Relaxed structures: In2Ga5Sb7

In In2Ga5Sb7, every Sb atom was replaced by P or As. Each began in the structure of In2Ga5Sb7, and the atoms and the lattice relaxed within its symmetry.

In2Ga5Sb7 (R3m), relaxed in r2SCAN (VASP):
{"group": "R3m", "cell": {"a": 4.423, "c": 76.01}, "sites": [["Ga", "3a", 0, 0, 0.2857], ["Ga", "3a", 0, 0, 0.5729], ["Ga", "3a", 0, 0, 0.7115], ["Ga", "3a", 0, 0, 0.86], ["Ga", "3a", 0, 0, 0.9986], ["In", "3a", 0, 0, 0.1444], ["In", "3a", 0, 0, 0.4265], ["Sb", "3a", 0, 0, 0.1073], ["Sb", "3a", 0, 0, 0.2507], ["Sb", "3a", 0, 0, 0.3893], ["Sb", "3a", 0, 0, 0.5379], ["Sb", "3a", 0, 0, 0.6764], ["Sb", "3a", 0, 0, 0.8251], ["Sb", "3a", 0, 0, 0.9636]]}

In2Ga5P7 (R3m), relaxed in r2SCAN (VASP):
{"group": "R3m", "cell": {"a": 3.942, "c": 67.913}, "sites": [["Ga", "3a", 0, 0, 0.0018], ["Ga", "3a", 0, 0, 0.1395], ["Ga", "3a", 0, 0, 0.2892], ["Ga", "3a", 0, 0, 0.4269], ["Ga", "3a", 0, 0, 0.7143], ["In", "3a", 0, 0, 0.5738], ["In", "3a", 0, 0, 0.8553], ["P", "3a", 0, 0, 0.0365], ["P", "3a", 0, 0, 0.174], ["P", "3a", 0, 0, 0.324], ["P", "3a", 0, 0, 0.4617], ["P", "3a", 0, 0, 0.6114], ["P", "3a", 0, 0, 0.7491], ["P", "3a", 0, 0, 0.8925]]}

In2Ga5P7 (R3m), relaxed in PBEsol (VASP):
{"group": "R3m", "cell": {"a": 3.929, "c": 67.705}, "sites": [["Ga", "3a", 0, 0, 0.2857], ["Ga", "3a", 0, 0, 0.5731], ["Ga", "3a", 0, 0, 0.7108], ["Ga", "3a", 0, 0, 0.8606], ["Ga", "3a", 0, 0, 0.9983], ["In", "3a", 0, 0, 0.1447], ["In", "3a", 0, 0, 0.4261], ["P", "3a", 0, 0, 0.1075], ["P", "3a", 0, 0, 0.2509], ["P", "3a", 0, 0, 0.3886], ["P", "3a", 0, 0, 0.5383], ["P", "3a", 0, 0, 0.676], ["P", "3a", 0, 0, 0.8259], ["P", "3a", 0, 0, 0.9635]]}

In2Ga5As7 (R3m), relaxed in r2SCAN (VASP):
{"group": "R3m", "cell": {"a": 4.094, "c": 70.473}, "sites": [["As", "3a", 0, 0, 0.1074], ["As", "3a", 0, 0, 0.2508], ["As", "3a", 0, 0, 0.3889], ["As", "3a", 0, 0, 0.5381], ["As", "3a", 0, 0, 0.6762], ["As", "3a", 0, 0, 0.8257], ["As", "3a", 0, 0, 0.9635], ["Ga", "3a", 0, 0, 0.2857], ["Ga", "3a", 0, 0, 0.573], ["Ga", "3a", 0, 0, 0.711], ["Ga", "3a", 0, 0, 0.8604], ["Ga", "3a", 0, 0, 0.9983], ["In", "3a", 0, 0, 0.1446], ["In", "3a", 0, 0, 0.4263]]}

In2Ga5As7 (R3m), relaxed in PBEsol (VASP):
{"group": "R3m", "cell": {"a": 4.089, "c": 70.378}, "sites": [["As", "3a", 0, 0, 0.0365], ["As", "3a", 0, 0, 0.1744], ["As", "3a", 0, 0, 0.3238], ["As", "3a", 0, 0, 0.4619], ["As", "3a", 0, 0, 0.6111], ["As", "3a", 0, 0, 0.7492], ["As", "3a", 0, 0, 0.8926], ["Ga", "3a", 0, 0, 0.0016], ["Ga", "3a", 0, 0, 0.1397], ["Ga", "3a", 0, 0, 0.2889], ["Ga", "3a", 0, 0, 0.427], ["Ga", "3a", 0, 0, 0.7143], ["In", "3a", 0, 0, 0.5737], ["In", "3a", 0, 0, 0.8554]]}
